Computed properties of La3Pt2NiZnSn2 (Amm2)

The starting structure is a calculated one from the Open Quantum Materials Database.

Method
r2SCAN: meta-GGA DFT (our DFT code), gave the structure
HSE06: hybrid DFT (our DFT code), at the r2SCAN geometry
PBEsol: plane-wave DFT (our DFT code), relaxed for itself
MACE-MPA-0: machine-learned potential, relaxed for itself

Computing times, on virtual CPUs of a shared AMD EPYC server
Method | k-points | One run
r2SCAN (our DFT code) | 8×5×5 | 1.8 min on 1 CPU
r2SCAN (VASP) | 8×5×5 | not given
PBEsol (our DFT code) | 8×5×5 | 74 s on 1 CPU
r2SCAN+rVV10 (our DFT code) | 8×5×5 | 60 s on 1 CPU
HSE06 (our DFT code) | 8×5×5 | 64 s on 8 CPUs
HSEsol (our DFT code) | 8×5×5 | 64 s on 8 CPUs
MACE-MPA-0 | n/a | under 1 s on 1 CPU
One run is the wall time to compute the 9-atom cell from scratch, at fixed geometry with those k-points, plus any analysis of its bands, orbitals and charges, which differs between methods.

The properties listed below are for a state with no moment on Ni. HSE06 tends to make a metal's bands too wide and its moments too large, so a GGA is often nearer to measurement. The density of states is a broadened average over interpolated bands, and can be 20% or more from the value at the Fermi level itself.

Structure
The crystal is orthorhombic (Amm2). Its primitive cell in POSCAR format:
La3Pt2NiZnSn2
1.0
4.1395 0 0
0 6.5371 3.7645
0 -6.5371 3.7645
Ni Zn Sn La Pt
1 1 2 3 2
Direct
0 0.4184 0.4184
0.5 0.6537 0.6537
0.5 0.4251 0.1936
0.5 0.1936 0.4251
0 0.996 0.996
0 0.8354 0.4268
0 0.4268 0.8354
0.5 0.0846 0.7557
0.5 0.7557 0.0846

Stability
At 0 K, PBEsol finds no imaginary vibration at the zone centre.

Properties
Property | r2SCAN | HSE06 | PBEsol | MACE-MPA-0
Formation energy (eV/atom) | −0.930 | n/a | −0.875 | −0.890
Volume per atom (Å³) | 22.64 | n/a | 21.84 | 23.03
Bulk modulus (GPa) | n/a | n/a | 96 | 79
Density of states at E_F (states/eV per atom) | 0.61 | 0.52 | 0.62 | n/a
Shear modulus (GPa) | n/a | n/a | 39 | 33
Debye temperature from elasticity (K) | n/a | n/a | 237 | 221
Highest phonon at Γ (cm⁻¹) | n/a | n/a | 195 | 170

It has no band gap in r2SCAN. It has none in HSE06 or HSEsol either.